Relaxed structures: W

In pure W, one W atom in 32 (14-fold site) was replaced by Na, Cd or Sn. All runs used one cell of 32 atoms, in which the atoms and the lattice relaxed.

Na substituting for W (14-fold site) in W (Pm-3n), 1 in 32, relaxed in r2SCAN:
{"group": "I-4m2", "cell": {"a": 10.112, "c": 10.116}, "sites": [["Na", "2a", 0, 0, 0], ["W", "2b", 0, 0, 0.5], ["W", "2c", 0, 0.5, 0.25], ["W", "2d", 0, 0.5, 0.75], ["W", "4e", 0, 0, 0.253], ["W", "4f", 0, 0.5, 0.5001], ["W", "8i", 0, 0.2496, 0.8747], ["W", "8i", 0, 0.2505, 0.375], ["W", "16j", 0.1248, 0.2502, 0.6246], ["W", "16j", 0.1257, 0.25, 0.1253]]}

Na substituting for W (14-fold site) in W (Pm-3n), 1 in 32, relaxed in PBEsol:
{"group": "I-4m2", "cell": {"a": 10.07, "c": 10.071}, "sites": [["Na", "2a", 0, 0, 0], ["W", "2b", 0, 0, 0.5], ["W", "2c", 0, 0.5, 0.25], ["W", "2d", 0, 0.5, 0.75], ["W", "4e", 0, 0, 0.2529], ["W", "4f", 0, 0.5, 0.5001], ["W", "8i", 0, 0.25, 0.8748], ["W", "8i", 0, 0.2505, 0.3749], ["W", "16j", 0.1248, 0.25, 0.6246], ["W", "16j", 0.1256, 0.2502, 0.1252]]}

Na substituting for W (14-fold site) in W (Pm-3n), 1 in 32, relaxed in HSE06:
{"group": "I-4m2", "cell": {"a": 10.091, "c": 10.098}, "sites": [["Na", "2a", 0, 0, 0], ["W", "2b", 0, 0, 0.5], ["W", "2c", 0, 0.5, 0.25], ["W", "2d", 0, 0.5, 0.75], ["W", "4e", 0, 0, 0.2531], ["W", "4f", 0, 0.5, 0.5002], ["W", "8i", 0, 0.2493, 0.8748], ["W", "8i", 0, 0.2506, 0.3751], ["W", "16j", 0.1247, 0.2503, 0.6245], ["W", "16j", 0.1259, 0.2498, 0.1255]]}

Cd substituting for W (14-fold site) in W (Pm-3n), 1 in 32, relaxed in r2SCAN:
{"group": "I-4m2", "cell": {"a": 10.107, "c": 10.156}, "sites": [["Cd", "2a", 0, 0, 0], ["W", "2b", 0, 0, 0.5], ["W", "2c", 0, 0.5, 0.25], ["W", "2d", 0, 0.5, 0.75], ["W", "4e", 0, 0, 0.2578], ["W", "4f", 0, 0.5, 0.5004], ["W", "8i", 0, 0.2504, 0.874], ["W", "8i", 0, 0.2509, 0.3755], ["W", "16j", 0.1248, 0.2505, 0.6245], ["W", "16j", 0.1259, 0.2501, 0.1255]]}

Cd substituting for W (14-fold site) in W (Pm-3n), 1 in 32, relaxed in PBEsol:
{"group": "I-4m2", "cell": {"a": 10.065, "c": 10.109}, "sites": [["Cd", "2a", 0, 0, 0], ["W", "2b", 0, 0, 0.5], ["W", "2c", 0, 0.5, 0.25], ["W", "2d", 0, 0.5, 0.75], ["W", "4e", 0, 0, 0.2575], ["W", "4f", 0, 0.5, 0.5004], ["W", "8i", 0, 0.2506, 0.8741], ["W", "8i", 0, 0.251, 0.3754], ["W", "16j", 0.1249, 0.2505, 0.6246], ["W", "16j", 0.1258, 0.2503, 0.1254]]}

Cd substituting for W (14-fold site) in W (Pm-3n), 1 in 32, relaxed in HSE06:
{"group": "I-4m2", "cell": {"a": 10.088, "c": 10.137}, "sites": [["Cd", "2a", 0, 0, 0], ["W", "2b", 0, 0, 0.5], ["W", "2c", 0, 0.5, 0.25], ["W", "2d", 0, 0.5, 0.75], ["W", "4e", 0, 0, 0.258], ["W", "4f", 0, 0.5, 0.5004], ["W", "8i", 0, 0.2502, 0.8739], ["W", "8i", 0, 0.2509, 0.3756], ["W", "16j", 0.1247, 0.2507, 0.6245], ["W", "16j", 0.1261, 0.2499, 0.1256]]}

Sn substituting for W (14-fold site) in W (Pm-3n), 1 in 32, relaxed in r2SCAN:
{"group": "I-4m2", "cell": {"a": 10.116, "c": 10.16}, "sites": [["Sn", "2a", 0, 0, 0], ["W", "2b", 0, 0, 0.5], ["W", "2c", 0, 0.5, 0.25], ["W", "2d", 0, 0.5, 0.75], ["W", "4e", 0, 0, 0.2578], ["W", "4f", 0, 0.5, 0.5002], ["W", "8i", 0, 0.2508, 0.3753], ["W", "8i", 0, 0.2519, 0.8737], ["W", "16j", 0.125, 0.2502, 0.6245], ["W", "16j", 0.1257, 0.2518, 0.1246]]}

Sn substituting for W (14-fold site) in W (Pm-3n), 1 in 32, relaxed in PBEsol:
{"group": "I-4m2", "cell": {"a": 10.074, "c": 10.115}, "sites": [["Sn", "2a", 0, 0, 0], ["W", "2b", 0, 0, 0.5], ["W", "2c", 0, 0.5, 0.25], ["W", "2d", 0, 0.5, 0.75], ["W", "4e", 0, 0, 0.2575], ["W", "4f", 0, 0.5, 0.5001], ["W", "8i", 0, 0.2508, 0.3752], ["W", "8i", 0, 0.252, 0.8738], ["W", "16j", 0.125, 0.2501, 0.6246], ["W", "16j", 0.1257, 0.2519, 0.1246]]}

Sn substituting for W (14-fold site) in W (Pm-3n), 1 in 32, relaxed in HSE06:
{"group": "I-4m2", "cell": {"a": 10.095, "c": 10.139}, "sites": [["Sn", "2a", 0, 0, 0], ["W", "2b", 0, 0, 0.5], ["W", "2c", 0, 0.5, 0.25], ["W", "2d", 0, 0.5, 0.75], ["W", "4e", 0, 0, 0.2579], ["W", "4f", 0, 0.5, 0.5002], ["W", "8i", 0, 0.2507, 0.3753], ["W", "8i", 0, 0.2519, 0.8737], ["W", "16j", 0.125, 0.2502, 0.6244], ["W", "16j", 0.1257, 0.2517, 0.1244]]}
